Relaxed structures: TaNb2MoS8

Hydrostatic pressure was applied to TaNb2MoS8. The atoms and the lattice relaxed at each pressure.

TaNb2MoS8 (Pmm2), at 0.5 GPa, relaxed in r2SCAN+D3(BJ) (VASP):
{"group": "Pmm2", "cell": {"a": 3.287, "b": 12.11, "c": 5.701}, "sites": [["Mo", "1a", 0, 0, 0.1655], ["Nb", "1b", 0, 0.5, 0.8254], ["Nb", "1d", 0.5, 0.5, 0.3404], ["S", "2g", 0, 0.1273, 0.8373], ["S", "2g", 0, 0.3726, 0.1646], ["S", "2h", 0.5, 0.1253, 0.3296], ["S", "2h", 0.5, 0.3694, 0.6678], ["Ta", "1c", 0.5, 0, 0.6701]]}

TaNb2MoS8 (Pmm2), at 0.5 GPa, relaxed in rev-vdW-DF2 (VASP):
{"group": "Pmm2", "cell": {"a": 3.281, "b": 12.09, "c": 5.686}, "sites": [["Mo", "1a", 0, 0, 0.1653], ["Nb", "1b", 0, 0.5, 0.8334], ["Nb", "1d", 0.5, 0.5, 0.3341], ["S", "2g", 0, 0.1288, 0.8369], ["S", "2g", 0, 0.3692, 0.1671], ["S", "2h", 0.5, 0.1271, 0.3285], ["S", "2h", 0.5, 0.3693, 0.6668], ["Ta", "1c", 0.5, 0, 0.6686]]}

TaNb2MoS8 (Pmm2), at 1 GPa, relaxed in r2SCAN+D3(BJ) (VASP):
{"group": "Pmm2", "cell": {"a": 3.282, "b": 12.03, "c": 5.692}, "sites": [["Mo", "1a", 0, 0, 0.1656], ["Nb", "1b", 0, 0.5, 0.8253], ["Nb", "1d", 0.5, 0.5, 0.3403], ["S", "2g", 0, 0.1281, 0.8374], ["S", "2g", 0, 0.3717, 0.1646], ["S", "2h", 0.5, 0.1262, 0.3296], ["S", "2h", 0.5, 0.3685, 0.6677], ["Ta", "1c", 0.5, 0, 0.6702]]}

TaNb2MoS8 (Pmm2), at 1 GPa, relaxed in rev-vdW-DF2 (VASP):
{"group": "Pmm2", "cell": {"a": 3.276, "b": 12.002, "c": 5.677}, "sites": [["Mo", "1a", 0, 0, 0.1651], ["Nb", "1b", 0, 0.5, 0.8336], ["Nb", "1d", 0.5, 0.5, 0.3342], ["S", "2g", 0, 0.1298, 0.8368], ["S", "2g", 0, 0.3682, 0.1673], ["S", "2h", 0.5, 0.128, 0.3283], ["S", "2h", 0.5, 0.3684, 0.6669], ["Ta", "1c", 0.5, 0, 0.6684]]}

TaNb2MoS8 (Pmm2), at 1.5 GPa, relaxed in r2SCAN+D3(BJ) (VASP):
{"group": "Pmm2", "cell": {"a": 3.277, "b": 11.956, "c": 5.684}, "sites": [["Mo", "1a", 0, 0, 0.1656], ["Nb", "1b", 0, 0.5, 0.8254], ["Nb", "1d", 0.5, 0.5, 0.3403], ["S", "2g", 0, 0.1289, 0.8374], ["S", "2g", 0, 0.3709, 0.1646], ["S", "2h", 0.5, 0.127, 0.3295], ["S", "2h", 0.5, 0.3677, 0.6677], ["Ta", "1c", 0.5, 0, 0.67]]}

TaNb2MoS8 (Pmm2), at 1.5 GPa, relaxed in rev-vdW-DF2 (VASP):
{"group": "Pmm2", "cell": {"a": 3.271, "b": 11.922, "c": 5.668}, "sites": [["Mo", "1a", 0, 0, 0.1651], ["Nb", "1b", 0, 0.5, 0.8337], ["Nb", "1d", 0.5, 0.5, 0.3343], ["S", "2g", 0, 0.1307, 0.8368], ["S", "2g", 0, 0.3673, 0.1674], ["S", "2h", 0.5, 0.1289, 0.3282], ["S", "2h", 0.5, 0.3675, 0.667], ["Ta", "1c", 0.5, 0, 0.6683]]}
